Relaxed structures: Zn6SeTe5

In Zn6SeTe5, every Zn atom was replaced by Cd or Hg. Each began in the structure of Zn6SeTe5, and the atoms and the lattice relaxed within its symmetry.

Zn6SeTe5 (Pmm2), relaxed in PBEsol:
{"group": "Pmm2", "cell": {"a": 4.243, "b": 12.738, "c": 5.979}, "sites": [["Se", "1b", 0, 0.5, 0.7503], ["Te", "1c", 0.5, 0, 0.2515], ["Te", "2g", 0, 0.1715, 0.7495], ["Te", "2h", 0.5, 0.3394, 0.2489], ["Zn", "1a", 0, 0, 0.5057], ["Zn", "1d", 0.5, 0.5, 0.9735], ["Zn", "2g", 0, 0.3445, 0.5064], ["Zn", "2h", 0.5, 0.169, 0.0048]]}

Zn6SeTe5 (Pmm2), relaxed in r2SCAN+rVV10:
{"group": "Pmm2", "cell": {"a": 4.252, "b": 12.767, "c": 5.992}, "sites": [["Se", "1b", 0, 0.5, 0.7502], ["Te", "1c", 0.5, 0, 0.2516], ["Te", "2g", 0, 0.1716, 0.7495], ["Te", "2h", 0.5, 0.3395, 0.2489], ["Zn", "1a", 0, 0, 0.5058], ["Zn", "1d", 0.5, 0.5, 0.973], ["Zn", "2g", 0, 0.3446, 0.5064], ["Zn", "2h", 0.5, 0.169, 0.0049]]}

Zn6SeTe5 (Pmm2), relaxed in HSE06:
{"group": "Pmm2", "cell": {"a": 4.296, "b": 12.892, "c": 6.063}, "sites": [["Se", "1b", 0, 0.5, 0.75], ["Te", "1c", 0.5, 0, 0.2515], ["Te", "2g", 0, 0.1714, 0.7496], ["Te", "2h", 0.5, 0.3393, 0.249], ["Zn", "1a", 0, 0, 0.5053], ["Zn", "1d", 0.5, 0.5, 0.9742], ["Zn", "2g", 0, 0.3444, 0.5064], ["Zn", "2h", 0.5, 0.1689, 0.0045]]}

Cd6SeTe5 (Pmm2), relaxed in r2SCAN:
{"group": "Pmm2", "cell": {"a": 4.591, "b": 13.78, "c": 6.47}, "sites": [["Cd", "1a", 0, 0, 0.507], ["Cd", "1d", 0.5, 0.5, 0.9731], ["Cd", "2g", 0, 0.3437, 0.5054], ["Cd", "2h", 0.5, 0.169, 0.0051], ["Se", "1b", 0, 0.5, 0.7508], ["Te", "1c", 0.5, 0, 0.252], ["Te", "2g", 0, 0.1716, 0.7494], ["Te", "2h", 0.5, 0.3396, 0.2487]]}

Cd6SeTe5 (Pmm2), relaxed in PBEsol:
{"group": "Pmm2", "cell": {"a": 4.545, "b": 13.642, "c": 6.404}, "sites": [["Cd", "1a", 0, 0, 0.507], ["Cd", "1d", 0.5, 0.5, 0.9735], ["Cd", "2g", 0, 0.3436, 0.5053], ["Cd", "2h", 0.5, 0.1689, 0.005], ["Se", "1b", 0, 0.5, 0.7509], ["Te", "1c", 0.5, 0, 0.252], ["Te", "2g", 0, 0.1715, 0.7493], ["Te", "2h", 0.5, 0.3395, 0.2487]]}

Cd6SeTe5 (Pmm2), relaxed in r2SCAN+rVV10:
{"group": "Pmm2", "cell": {"a": 4.564, "b": 13.701, "c": 6.428}, "sites": [["Cd", "1a", 0, 0, 0.5077], ["Cd", "1d", 0.5, 0.5, 0.9722], ["Cd", "2g", 0, 0.3438, 0.5052], ["Cd", "2h", 0.5, 0.169, 0.0055], ["Se", "1b", 0, 0.5, 0.751], ["Te", "1c", 0.5, 0, 0.2522], ["Te", "2g", 0, 0.1717, 0.7493], ["Te", "2h", 0.5, 0.3398, 0.2485]]}

Cd6SeTe5 (Pmm2), relaxed in HSE06:
{"group": "Pmm2", "cell": {"a": 4.592, "b": 13.785, "c": 6.485}, "sites": [["Cd", "1a", 0, 0, 0.5065], ["Cd", "1d", 0.5, 0.5, 0.9742], ["Cd", "2g", 0, 0.3435, 0.5055], ["Cd", "2h", 0.5, 0.1689, 0.0048], ["Se", "1b", 0, 0.5, 0.7505], ["Te", "1c", 0.5, 0, 0.2519], ["Te", "2g", 0, 0.1713, 0.7494], ["Te", "2h", 0.5, 0.3394, 0.2488]]}

Hg6SeTe5 (Pmm2), relaxed in r2SCAN:
{"group": "Pmm2", "cell": {"a": 4.604, "b": 13.831, "c": 6.494}, "sites": [["Hg", "1a", 0, 0, 0.5098], ["Hg", "1d", 0.5, 0.5, 0.9742], ["Hg", "2g", 0, 0.3425, 0.503], ["Hg", "2h", 0.5, 0.1681, 0.006], ["Se", "1b", 0, 0.5, 0.7489], ["Te", "1c", 0.5, 0, 0.2533], ["Te", "2g", 0, 0.1714, 0.7501], ["Te", "2h", 0.5, 0.339, 0.2478]]}

Hg6SeTe5 (Pmm2), relaxed in PBEsol:
{"group": "Pmm2", "cell": {"a": 4.562, "b": 13.706, "c": 6.43}, "sites": [["Hg", "1a", 0, 0, 0.5089], ["Hg", "1d", 0.5, 0.5, 0.9748], ["Hg", "2g", 0, 0.3423, 0.5036], ["Hg", "2h", 0.5, 0.1683, 0.0057], ["Se", "1b", 0, 0.5, 0.7491], ["Te", "1c", 0.5, 0, 0.2529], ["Te", "2g", 0, 0.1712, 0.7499], ["Te", "2h", 0.5, 0.3389, 0.248]]}

Hg6SeTe5 (Pmm2), relaxed in r2SCAN+rVV10:
{"group": "Pmm2", "cell": {"a": 4.572, "b": 13.738, "c": 6.446}, "sites": [["Hg", "1a", 0, 0, 0.5111], ["Hg", "1d", 0.5, 0.5, 0.9726], ["Hg", "2g", 0, 0.3425, 0.5026], ["Hg", "2h", 0.5, 0.168, 0.0067], ["Se", "1b", 0, 0.5, 0.7487], ["Te", "1c", 0.5, 0, 0.2539], ["Te", "2g", 0, 0.1717, 0.7502], ["Te", "2h", 0.5, 0.3393, 0.2474]]}

Hg6SeTe5 (Pmm2), relaxed in HSE06:
{"group": "Pmm2", "cell": {"a": 4.596, "b": 13.795, "c": 6.497}, "sites": [["Hg", "1a", 0, 0, 0.5077], ["Hg", "1d", 0.5, 0.5, 0.9765], ["Hg", "2g", 0, 0.3424, 0.5037], ["Hg", "2h", 0.5, 0.1682, 0.0049], ["Se", "1b", 0, 0.5, 0.7493], ["Te", "1c", 0.5, 0, 0.2526], ["Te", "2g", 0, 0.171, 0.75], ["Te", "2h", 0.5, 0.3386, 0.2484]]}
